Relaxed structures: TiTaNbRu3

In TiTaNbRu3, every Nb atom was replaced by Mo, Hf or W. Each began in the structure of TiTaNbRu3, and the atoms and the lattice relaxed within its symmetry.

TiTaNbRu3 (P3m1), relaxed in PBEsol (our DFT code):
{"group": "P3m1", "cell": {"a": 4.398, "c": 5.392}, "sites": [["Nb", "1a", 0, 0, 0.9934], ["Ru", "1a", 0, 0, 0.5004], ["Ru", "1b", "1/3", "2/3", 0.1755], ["Ru", "1c", "2/3", "1/3", 0.8257], ["Ta", "1c", "2/3", "1/3", 0.3339], ["Ti", "1b", "1/3", "2/3", 0.6712]]}

TiTaNbRu3 (P3m1), relaxed in SOGGA (VASP):
{"group": "P3m1", "cell": {"a": 4.387, "c": 5.376}, "sites": [["Nb", "1a", 0, 0, 0.9941], ["Ru", "1a", 0, 0, 0.5008], ["Ru", "1b", "1/3", "2/3", 0.1739], ["Ru", "1c", "2/3", "1/3", 0.8265], ["Ta", "1c", "2/3", "1/3", 0.334], ["Ti", "1b", "1/3", "2/3", 0.6707]]}

TiTaNbRu3 (P3m1), relaxed in optB86b-vdW (VASP):
{"group": "P3m1", "cell": {"a": 4.42, "c": 5.42}, "sites": [["Nb", "1a", 0, 0, 0.9931], ["Ru", "1a", 0, 0, 0.5003], ["Ru", "1b", "1/3", "2/3", 0.1757], ["Ru", "1c", "2/3", "1/3", 0.8254], ["Ta", "1c", "2/3", "1/3", 0.3338], ["Ti", "1b", "1/3", "2/3", 0.6716]]}

TiTaNbRu3 (P3m1), relaxed in r2SCAN+SOC (our DFT code):
{"group": "P3m1", "cell": {"a": 4.423, "c": 5.425}, "sites": [["Nb", "1a", 0, 0, 0.9933], ["Ru", "1a", 0, 0, 0.4999], ["Ru", "1b", "1/3", "2/3", 0.1756], ["Ru", "1c", "2/3", "1/3", 0.8261], ["Ta", "1c", "2/3", "1/3", 0.3343], ["Ti", "1b", "1/3", "2/3", 0.6708]]}

TiTaNbRu3 (P3m1), relaxed in HSE06 (our DFT code):
{"group": "P3m1", "cell": {"a": 4.399, "c": 5.415}, "sites": [["Nb", "1a", 0, 0, 0.9918], ["Ru", "1a", 0, 0, 0.4997], ["Ru", "1b", "1/3", "2/3", 0.176], ["Ru", "1c", "2/3", "1/3", 0.8254], ["Ta", "1c", "2/3", "1/3", 0.333], ["Ti", "1b", "1/3", "2/3", 0.6742]]}

TiTaMoRu3 (P3m1), unstable to distortion according to a learned potential, relaxed in PBEsol (our DFT code):
{"group": "P3m1", "cell": {"a": 4.34, "c": 5.425}, "sites": [["Mo", "1a", 0, 0, 0.9903], ["Ru", "1a", 0, 0, 0.5031], ["Ru", "1b", "1/3", "2/3", 0.1977], ["Ru", "1c", "2/3", "1/3", 0.8102], ["Ta", "1c", "2/3", "1/3", 0.3152], ["Ti", "1b", "1/3", "2/3", 0.6835]]}

TiTaMoRu3 (P3m1), unstable to distortion according to a learned potential, relaxed in SOGGA (VASP):
{"group": "P3m1", "cell": {"a": 4.332, "c": 5.406}, "sites": [["Mo", "1a", 0, 0, 0.9914], ["Ru", "1a", 0, 0, 0.5029], ["Ru", "1b", "1/3", "2/3", 0.1955], ["Ru", "1c", "2/3", "1/3", 0.8107], ["Ta", "1c", "2/3", "1/3", 0.3161], ["Ti", "1b", "1/3", "2/3", 0.6834]]}

TiTaMoRu3 (P3m1), unstable to distortion according to a learned potential, relaxed in optB86b-vdW (VASP):
{"group": "P3m1", "cell": {"a": 4.363, "c": 5.456}, "sites": [["Mo", "1a", 0, 0, 0.99], ["Ru", "1a", 0, 0, 0.5031], ["Ru", "1b", "1/3", "2/3", 0.1982], ["Ru", "1c", "2/3", "1/3", 0.8098], ["Ta", "1c", "2/3", "1/3", 0.3151], ["Ti", "1b", "1/3", "2/3", 0.6838]]}

TiTaMoRu3 (P3m1), unstable to distortion according to a learned potential, relaxed in r2SCAN+SOC (our DFT code):
{"group": "P3m1", "cell": {"a": 4.362, "c": 5.46}, "sites": [["Mo", "1a", 0, 0, 0.9891], ["Ru", "1a", 0, 0, 0.5027], ["Ru", "1b", "1/3", "2/3", 0.1975], ["Ru", "1c", "2/3", "1/3", 0.812], ["Ta", "1c", "2/3", "1/3", 0.3168], ["Ti", "1b", "1/3", "2/3", 0.6819]]}

TiTaMoRu3 (P3m1), unstable to distortion according to a learned potential, relaxed in HSE06 (our DFT code):
{"group": "P3m1", "cell": {"a": 4.342, "c": 5.448}, "sites": [["Mo", "1a", 0, 0, 0.9853], ["Ru", "1a", 0, 0, 0.5033], ["Ru", "1b", "1/3", "2/3", 0.1979], ["Ru", "1c", "2/3", "1/3", 0.8149], ["Ta", "1c", "2/3", "1/3", 0.3173], ["Ti", "1b", "1/3", "2/3", 0.6812]]}

TiTaHfRu3 (P3m1), relaxed in PBEsol (our DFT code):
{"group": "P3m1", "cell": {"a": 4.427, "c": 5.438}, "sites": [["Hf", "1a", 0, 0, 0.996], ["Ru", "1a", 0, 0, 0.4995], ["Ru", "1b", "1/3", "2/3", 0.1725], ["Ru", "1c", "2/3", "1/3", 0.8285], ["Ta", "1c", "2/3", "1/3", 0.3399], ["Ti", "1b", "1/3", "2/3", 0.6636]]}

TiTaHfRu3 (P3m1), relaxed in SOGGA (VASP):
{"group": "P3m1", "cell": {"a": 4.415, "c": 5.419}, "sites": [["Hf", "1a", 0, 0, 0.9961], ["Ru", "1a", 0, 0, 0.4997], ["Ru", "1b", "1/3", "2/3", 0.1716], ["Ru", "1c", "2/3", "1/3", 0.8292], ["Ta", "1c", "2/3", "1/3", 0.3396], ["Ti", "1b", "1/3", "2/3", 0.6638]]}

TiTaHfRu3 (P3m1), relaxed in optB86b-vdW (VASP):
{"group": "P3m1", "cell": {"a": 4.448, "c": 5.462}, "sites": [["Hf", "1a", 0, 0, 0.9959], ["Ru", "1a", 0, 0, 0.4996], ["Ru", "1b", "1/3", "2/3", 0.1719], ["Ru", "1c", "2/3", "1/3", 0.8291], ["Ta", "1c", "2/3", "1/3", 0.34], ["Ti", "1b", "1/3", "2/3", 0.6636]]}

TiTaHfRu3 (P3m1), relaxed in r2SCAN+SOC (our DFT code):
{"group": "P3m1", "cell": {"a": 4.453, "c": 5.468}, "sites": [["Hf", "1a", 0, 0, 0.9961], ["Ru", "1a", 0, 0, 0.4991], ["Ru", "1b", "1/3", "2/3", 0.1723], ["Ru", "1c", "2/3", "1/3", 0.829], ["Ta", "1c", "2/3", "1/3", 0.3401], ["Ti", "1b", "1/3", "2/3", 0.6634]]}

TiTaHfRu3 (P3m1), relaxed in HSE06 (our DFT code):
{"group": "P3m1", "cell": {"a": 4.441, "c": 5.458}, "sites": [["Hf", "1a", 0, 0, 0.9958], ["Ru", "1a", 0, 0, 0.4994], ["Ru", "1b", "1/3", "2/3", 0.1721], ["Ru", "1c", "2/3", "1/3", 0.8291], ["Ta", "1c", "2/3", "1/3", 0.341], ["Ti", "1b", "1/3", "2/3", 0.6626]]}

TiTaWRu3 (P3m1), unstable to distortion according to a learned potential, relaxed in PBEsol (our DFT code):
{"group": "P3m1", "cell": {"a": 4.346, "c": 5.426}, "sites": [["Ru", "1a", 0, 0, 0.5027], ["Ru", "1b", "1/3", "2/3", 0.1954], ["Ru", "1c", "2/3", "1/3", 0.8102], ["Ta", "1c", "2/3", "1/3", 0.3152], ["Ti", "1b", "1/3", "2/3", 0.6847], ["W", "1a", 0, 0, 0.9918]]}

TiTaWRu3 (P3m1), unstable to distortion according to a learned potential, relaxed in SOGGA (VASP):
{"group": "P3m1", "cell": {"a": 4.338, "c": 5.409}, "sites": [["Ru", "1a", 0, 0, 0.5026], ["Ru", "1b", "1/3", "2/3", 0.1934], ["Ru", "1c", "2/3", "1/3", 0.8107], ["Ta", "1c", "2/3", "1/3", 0.316], ["Ti", "1b", "1/3", "2/3", 0.6844], ["W", "1a", 0, 0, 0.9927]]}

TiTaWRu3 (P3m1), unstable to distortion according to a learned potential, relaxed in optB86b-vdW (VASP):
{"group": "P3m1", "cell": {"a": 4.368, "c": 5.457}, "sites": [["Ru", "1a", 0, 0, 0.5027], ["Ru", "1b", "1/3", "2/3", 0.1961], ["Ru", "1c", "2/3", "1/3", 0.8098], ["Ta", "1c", "2/3", "1/3", 0.3151], ["Ti", "1b", "1/3", "2/3", 0.685], ["W", "1a", 0, 0, 0.9913]]}

TiTaWRu3 (P3m1), unstable to distortion according to a learned potential, relaxed in r2SCAN+SOC (our DFT code):
{"group": "P3m1", "cell": {"a": 4.369, "c": 5.452}, "sites": [["Ru", "1a", 0, 0, 0.5023], ["Ru", "1b", "1/3", "2/3", 0.1939], ["Ru", "1c", "2/3", "1/3", 0.8123], ["Ta", "1c", "2/3", "1/3", 0.3168], ["Ti", "1b", "1/3", "2/3", 0.683], ["W", "1a", 0, 0, 0.9916]]}

TiTaWRu3 (P3m1), unstable to distortion according to a learned potential, relaxed in HSE06 (our DFT code):
{"group": "P3m1", "cell": {"a": 4.347, "c": 5.45}, "sites": [["Ru", "1a", 0, 0, 0.5029], ["Ru", "1b", "1/3", "2/3", 0.1978], ["Ru", "1c", "2/3", "1/3", 0.8138], ["Ta", "1c", "2/3", "1/3", 0.316], ["Ti", "1b", "1/3", "2/3", 0.682], ["W", "1a", 0, 0, 0.9875]]}

TiTaHfRu3 (P3m1), held on the lattice of TiTaNbRu3, relaxed in r2SCAN (our DFT code):
{"group": "P3m1", "cell": {"a": 4.423, "c": 5.423}, "sites": [["Hf", "1a", 0, 0, 0.996], ["Ru", "1a", 0, 0, 0.4994], ["Ru", "1b", "1/3", "2/3", 0.1718], ["Ru", "1c", "2/3", "1/3", 0.8292], ["Ta", "1c", "2/3", "1/3", 0.3399], ["Ti", "1b", "1/3", "2/3", 0.6637]]}

TiTaHfRu3 (P3m1), held on the lattice of TiTaNbRu3, relaxed in PBEsol (our DFT code):
{"group": "P3m1", "cell": {"a": 4.398, "c": 5.392}, "sites": [["Hf", "1a", 0, 0, 0.996], ["Ru", "1a", 0, 0, 0.4998], ["Ru", "1b", "1/3", "2/3", 0.1718], ["Ru", "1c", "2/3", "1/3", 0.8288], ["Ta", "1c", "2/3", "1/3", 0.3397], ["Ti", "1b", "1/3", "2/3", 0.6638]]}

TiTaHfRu3 (P3m1), held on the lattice of TiTaNbRu3, relaxed in SOGGA (VASP):
{"group": "P3m1", "cell": {"a": 4.387, "c": 5.376}, "sites": [["Hf", "1a", 0, 0, 0.9961], ["Ru", "1a", 0, 0, 0.5], ["Ru", "1b", "1/3", "2/3", 0.171], ["Ru", "1c", "2/3", "1/3", 0.8295], ["Ta", "1c", "2/3", "1/3", 0.3394], ["Ti", "1b", "1/3", "2/3", 0.6639]]}

TiTaHfRu3 (P3m1), held on the lattice of TiTaNbRu3, relaxed in optB86b-vdW (VASP):
{"group": "P3m1", "cell": {"a": 4.42, "c": 5.42}, "sites": [["Hf", "1a", 0, 0, 0.9959], ["Ru", "1a", 0, 0, 0.4999], ["Ru", "1b", "1/3", "2/3", 0.1712], ["Ru", "1c", "2/3", "1/3", 0.8293], ["Ta", "1c", "2/3", "1/3", 0.3398], ["Ti", "1b", "1/3", "2/3", 0.6638]]}

TiTaHfRu3 (P3m1), held on the lattice of TiTaNbRu3, relaxed in r2SCAN+SOC (our DFT code):
{"group": "P3m1", "cell": {"a": 4.423, "c": 5.425}, "sites": [["Hf", "1a", 0, 0, 0.9961], ["Ru", "1a", 0, 0, 0.4995], ["Ru", "1b", "1/3", "2/3", 0.1718], ["Ru", "1c", "2/3", "1/3", 0.8292], ["Ta", "1c", "2/3", "1/3", 0.3399], ["Ti", "1b", "1/3", "2/3", 0.6636]]}

TiTaHfRu3 (P3m1), held on the lattice of TiTaNbRu3, relaxed in HSE06 (our DFT code):
{"group": "P3m1", "cell": {"a": 4.398, "c": 5.414}, "sites": [["Hf", "1a", 0, 0, 0.9958], ["Ru", "1a", 0, 0, 0.4998], ["Ru", "1b", "1/3", "2/3", 0.1716], ["Ru", "1c", "2/3", "1/3", 0.8292], ["Ta", "1c", "2/3", "1/3", 0.3406], ["Ti", "1b", "1/3", "2/3", 0.6631]]}
